Relaxed structures: AlGaAs2

The Al and Ga atoms of AlGaAs2 were arranged in different patterns on the sites that they share. All patterns used one cell of 16 atoms with 8 of these sites, and the atoms and the lattice relaxed.

AlGaAs2 (P1), relaxed in LDA (GPAW):
16
Lattice="3.9705 -0.0012 -6.542 -3.972 0.0005 -6.5429 3.9698 6.88 0.0008" pbc="T T T"
As 0.003 2.296 -10.637
As 1.977 5.73 -10.626
Al 1.976 1.142 -9.805
Ga 3.973 4.589 -9.809
As -1.987 1.146 -7.36
As 1.987 1.147 -7.36
As 0.001 4.587 -7.36
As 3.97 4.585 -7.359
Ga 0 2.293 -6.531
Al 3.972 2.293 -6.54
Al 1.986 5.734 -6.54
Ga 5.956 5.732 -6.53
As -0.007 2.291 -4.084
As 1.989 5.737 -4.094
Ga 1.988 1.149 -3.267
Al 3.962 4.582 -3.262

AlGaAs2 (started in P1), relaxed in PBEsol+D3 (SIESTA):
{"group": "Cm", "cell": {"a": 14.884, "b": 3.997, "c": 6.921, "beta": 117.7}, "sites": [["Al", "2a", 0.2492, 0.5, 0.417], ["Al", "2a", 0.4997, 0, 0.8325], ["As", "2a", 0.0626, 0.5, 0.2286], ["As", "2a", 0.0627, 0, 0.7294], ["As", "2a", 0.3123, 0.5, 0.1467], ["As", "2a", 0.3129, 0, 0.6454], ["Ga", "2a", 0.2497, 0, 0.9159], ["Ga", "2a", 0.4992, 0.5, 0.3325]]}

AlGaAs2 (Pmc21), relaxed in LDA (GPAW):
{"group": "Pmc2_1", "cell": {"a": 3.974, "b": 6.877, "c": 6.543}, "sites": [["Al", "2a", 0, 0.1671, 0.5001], ["As", "2a", 0, 0.1664, 0.1262], ["As", "2b", 0.5, 0.3328, 0.6253], ["Ga", "2b", 0.5, 0.3337, 0.9994]]}

AlGaAs2 (Pmc21), relaxed in PBEsol+D3 (SIESTA):
{"group": "Pmc2_1", "cell": {"a": 3.998, "b": 6.919, "c": 6.59}, "sites": [["Al", "2a", 0, 0.167, 0.4998], ["As", "2a", 0, 0.1665, 0.1263], ["As", "2b", 0.5, 0.3326, 0.6255], ["Ga", "2b", 0.5, 0.334, 0.9994]]}

AlGaAs2 (Pmn21), relaxed in LDA (GPAW):
{"group": "Pmn2_1", "cell": {"a": 3.972, "b": 6.88, "c": 6.542}, "sites": [["Al", "2a", 0, 0.5823, 0.9996], ["As", "2a", 0, 0.5831, 0.626], ["As", "2a", 0, 0.9156, 0.1255], ["Ga", "2a", 0, 0.917, 0.4999]]}

AlGaAs2 (Pmn21), relaxed in PBEsol+D3 (SIESTA):
{"group": "Pmn2_1", "cell": {"a": 3.996, "b": 6.923, "c": 6.589}, "sites": [["Al", "2a", 0, 0.582, 0.9992], ["As", "2a", 0, 0.5834, 0.6261], ["As", "2a", 0, 0.9152, 0.1258], ["Ga", "2a", 0, 0.9173, 0.5]]}

AlGaAs2 (Cm), relaxed in LDA (GPAW):
{"group": "Cm", "cell": {"a": 6.881, "b": 3.972, "c": 6.541, "beta": 90.0}, "sites": [["Al", "2a", 0.167, 0.5, 0.999], ["As", "2a", 0.1669, 0.5, 0.3736], ["As", "2a", 0.3337, 0, 0.8751], ["Ga", "2a", 0.3335, 0, 0.5011]]}

AlGaAs2 (Cm), relaxed in PBEsol+D3 (SIESTA):
{"group": "Cm", "cell": {"a": 6.923, "b": 3.997, "c": 6.588, "beta": 90.0}, "sites": [["Al", "2a", 0.1671, 0.5, 0.9992], ["As", "2a", 0.1668, 0.5, 0.3734], ["As", "2a", 0.3337, 0, 0.875], ["Ga", "2a", 0.3335, 0, 0.5013]]}
